Relaxed structures: YbMgGe

One point defect at a time was put into YbMgGe: Ge-on-Mg antisite; Ge vacancy; H interstitial. The perfect cell has 24 atoms. Its lattice was held, and the atoms relaxed.

A neutral Ge-on-Mg antisite in YbMgGe (Pnma), 24-atom cell, relaxed in r2SCAN:
24
Lattice="-7.3008 4.3646 0 7.3008 4.3646 0 0 -4.3646 -8.3951" pbc="T T T"
Ge -2.567 1.091 -7.966
Mg 4.694 1.091 -7.849
Ge -5.482 1.091 -7.423
Ge 1.937 1.091 -7.421
Yb -0.241 -0.97 -6.892
Yb -0.241 3.152 -6.892
Yb -3.765 3.146 -5.755
Yb 3.535 3.4 -5.755
Ge 5.567 1.091 -5.213
Ge -1.649 1.091 -4.937
Mg 1.11 1.091 -4.707
Mg 1.042 5.456 -4.722
Mg -1.016 -1.131 -3.658
Mg -1.016 3.313 -3.658
Ge -5.539 3.265 -3.221
Ge 1.762 3.282 -3.221
Yb -3.494 1.091 -2.664
Yb 3.818 1.091 -2.692
Yb 0.15 1.091 -1.549
Yb 0.156 5.456 -1.472
Ge -1.954 3.28 -1.009
Ge 5.346 3.267 -1.009
Mg 2.574 3.247 -0.527
Mg -4.726 3.3 -0.527

A neutral Ge-on-Mg antisite in YbMgGe (Pnma), 24-atom cell, relaxed in PBEsol:
24
Lattice="-7.1968 4.3327 0 7.1968 4.3327 0 0 -4.3327 -8.3715" pbc="T T T"
Ge -2.497 1.083 -7.844
Mg 4.648 1.083 -7.845
Ge -5.369 1.083 -7.387
Ge 1.891 1.083 -7.384
Yb -0.228 -0.989 -6.876
Yb -0.228 3.155 -6.876
Yb -3.742 3.177 -5.731
Yb 3.455 3.322 -5.731
Ge 5.474 1.083 -5.212
Ge -1.678 1.083 -5.036
Mg 1.085 1.083 -4.697
Mg 1.042 5.416 -4.707
Mg -1.026 -1.11 -3.662
Mg -1.026 3.277 -3.662
Ge -5.452 3.246 -3.201
Ge 1.745 3.253 -3.201
Yb -3.438 1.083 -2.67
Yb 3.773 1.083 -2.669
Yb 0.167 1.083 -1.533
Yb 0.149 5.416 -1.467
Ge 5.29 3.234 -1.012
Ge -1.907 3.265 -1.012
Mg 2.534 3.232 -0.522
Mg -4.662 3.267 -0.522

A neutral Ge vacancy in YbMgGe (Pnma), 24-atom cell, relaxed in r2SCAN:
23
Lattice="-7.3008 4.3646 0 7.3008 4.3646 0 0 -4.3646 -8.3951" pbc="T T T"
Mg 4.7 1.091 -7.896
Mg -2.576 1.091 -7.85
Ge -5.352 1.091 -7.382
Ge 1.881 1.091 -7.371
Yb -0.16 -1.146 -6.917
Yb -0.16 3.328 -6.917
Yb 3.432 3.207 -5.725
Yb -3.869 3.34 -5.725
Ge 5.577 1.091 -5.19
Mg 1.011 1.091 -4.669
Mg 1.03 5.456 -4.69
Mg -1.047 -1.031 -3.687
Mg -1.047 3.213 -3.687
Ge -5.549 3.262 -3.208
Ge 1.752 3.285 -3.208
Yb -3.457 1.091 -2.712
Yb 3.858 1.091 -2.712
Yb 0.189 1.091 -1.511
Yb 0.159 5.456 -1.465
Ge -1.921 3.272 -0.989
Ge 5.38 3.275 -0.989
Mg -4.688 3.267 -0.524
Mg 2.613 3.28 -0.524

A neutral Ge vacancy in YbMgGe (Pnma), 24-atom cell, relaxed in PBEsol:
23
Lattice="-7.1968 4.3327 0 7.1968 4.3327 0 0 -4.3327 -8.3715" pbc="T T T"
Mg 4.638 1.083 -7.873
Mg -2.509 1.083 -7.811
Ge -5.276 1.083 -7.347
Ge 1.832 1.083 -7.343
Yb -0.157 -1.153 -6.901
Yb -0.157 3.32 -6.901
Yb 3.371 3.187 -5.709
Yb -3.826 3.312 -5.709
Ge 5.477 1.083 -5.185
Mg 0.999 1.083 -4.668
Mg 1.025 5.416 -4.674
Mg -1.049 -1.015 -3.688
Mg -1.049 3.182 -3.688
Ge -5.456 3.245 -3.188
Ge 1.741 3.254 -3.188
Yb -3.421 1.083 -2.693
Yb 3.809 1.083 -2.694
Yb 0.198 1.083 -1.506
Yb 0.162 5.416 -1.473
Ge -1.873 3.249 -1
Ge 5.323 3.25 -1
Mg -4.633 3.244 -0.518
Mg 2.563 3.255 -0.518

A neutral H interstitial in YbMgGe (Pnma), 24-atom cell, relaxed in r2SCAN:
25
Lattice="-7.3008 4.3646 0 7.3008 4.3646 0 0 -4.3646 -8.3951" pbc="T T T"
Mg -2.635 1.091 -7.868
Mg 4.71 1.091 -7.92
Ge 1.898 1.091 -7.486
Ge -5.379 1.091 -7.422
Yb -0.163 -1.085 -6.892
Yb -0.163 3.267 -6.892
Yb 3.476 3.102 -5.659
Yb -3.824 3.445 -5.659
Ge -1.752 1.091 -5.195
Ge 5.745 1.091 -5.225
H 3.054 1.091 -4.78
Mg 1.109 1.091 -4.695
Mg 1.138 5.456 -4.741
Mg -1.033 -1.08 -3.692
Mg -1.033 3.262 -3.692
Ge -5.597 3.24 -3.161
Ge 1.704 3.307 -3.161
Yb 3.789 1.091 -2.776
Yb -3.485 1.091 -2.698
Yb 0.181 1.091 -1.513
Yb 0.154 5.456 -1.534
Ge -1.912 3.274 -1
Ge 5.389 3.272 -1
Mg -4.684 3.282 -0.523
Mg 2.617 3.265 -0.523

A neutral H interstitial in YbMgGe (Pnma), 24-atom cell, relaxed in PBEsol:
25
Lattice="-7.1968 4.3327 0 7.1968 4.3327 0 0 -4.3327 -8.3715" pbc="T T T"
Mg -2.579 1.083 -7.858
Mg 4.65 1.083 -7.89
Ge -5.322 1.083 -7.382
Ge 1.851 1.083 -7.436
Yb -0.173 -1.08 -6.871
Yb -0.173 3.247 -6.871
Yb 3.422 3.1 -5.65
Yb -3.775 3.399 -5.65
Ge -1.756 1.083 -5.199
Ge 5.643 1.083 -5.222
H 3.049 1.083 -4.785
Mg 1.077 1.083 -4.687
Mg 1.141 5.416 -4.72
Mg -1.034 -1.072 -3.683
Mg -1.034 3.238 -3.683
Ge -5.493 3.227 -3.145
Ge 1.703 3.272 -3.145
Yb 3.745 1.083 -2.763
Yb -3.426 1.083 -2.684
Yb 0.187 1.083 -1.507
Yb 0.161 5.416 -1.528
Ge -1.866 3.248 -1.012
Ge 5.33 3.251 -1.012
Mg 2.564 3.241 -0.515
Mg -4.633 3.258 -0.515
